Crystal record: CaYIr (F-43m)

The starting structure is a calculated one from the Open Quantum Materials Database.

How was it computed?
We optimised the atoms and lattice with plane-wave r2SCAN in our DFT code, keeping the symmetry. We then ran r2SCAN+D3(BJ)-ATM+SOC (our DFT code) on the result. For comparison we relaxed it with PBEsol (our DFT code) and the machine-learned potential PET-MAD-S 1.6+D3(BJ).

Computing times, on virtual CPUs of a shared AMD EPYC server
Method | k-points | One run
r2SCAN (our DFT code) | 7×7×7 | 16 s on 1 CPU
r2SCAN (VASP) | 7×7×7 | not given
PBEsol (our DFT code) | 7×7×7 | 10 s on 1 CPU
r2SCAN+D3(BJ)-ATM+SOC (our DFT code) | 7×7×7 | 26 s on 1 CPU
TASK (VASP) | 7×7×7 | not given
N12-SX (VASP) | 3×3×3 | not given
HSE06 (VASP) | 3×3×3 | not given
PET-MAD-S 1.6+D3(BJ) | n/a | under 1 s on 1 CPU
One run is the wall time to compute the 3-atom cell from scratch, at fixed geometry with those k-points, plus any analysis of its bands, orbitals and charges, which differs between methods. Semilocal runs correct the energies, forces and stresses of N12-SX (VASP) and HSE06 (VASP) for a coarse k-mesh, and a single run's time leaves them out.

Where are the atoms?
The crystal is cubic (F-43m). Its primitive cell in POSCAR format:
CaYIr
1.0
0 3.3926 3.3926
3.3926 0 3.3926
3.3926 3.3926 0
Ca Y Ir
1 1 1
Direct
0 0 0
0.5 0.5 0.5
0.75 0.75 0.75

What does the calculation predict?
Band gap (eV): r2SCAN gives 0.00, PBEsol gives 0.00, r2SCAN+D3(BJ)-ATM+SOC gives 0.12
Formation energy (eV/atom): r2SCAN gives −0.546, PBEsol gives −0.431, PET-MAD-S 1.6+D3(BJ) gives −0.459
Volume per atom (Å³): r2SCAN gives 26.03, PBEsol gives 25.32, PET-MAD-S 1.6+D3(BJ) gives 25.49
Bulk modulus (GPa): PBEsol gives 71, PET-MAD-S 1.6+D3(BJ) gives 68
Shear modulus (GPa): PBEsol gives 21, PET-MAD-S 1.6+D3(BJ) gives 11
Debye temperature from elasticity (K): PBEsol gives 197, PET-MAD-S 1.6+D3(BJ) gives 143
Highest TO phonon at Γ (cm⁻¹): PBEsol gives 218, PET-MAD-S 1.6+D3(BJ) gives 208

It has no band gap in r2SCAN. It has none in N12-SX or HSE06 either.

What is known of its stability?
At 0 K, PBEsol finds no imaginary vibration at the zone centre.